Relaxed structures: Sc2GaN3

In Sc2GaN3, every Ga atom was replaced by Al or In. Each began in the structure of Sc2GaN3, and the atoms and the lattice relaxed within its symmetry.

Sc2AlN3 (Immm), held on the lattice of Sc2GaN3, relaxed in PBE (VASP):
{"group": "Immm", "cell": {"a": 3.143, "b": 4.515, "c": 9.324}, "sites": [["Al", "2a", 0, 0, 0], ["N", "2d", 0, 0.5, 0], ["N", "4j", 0, 0.5, 0.3443], ["Sc", "4i", 0, 0, 0.3341]]}
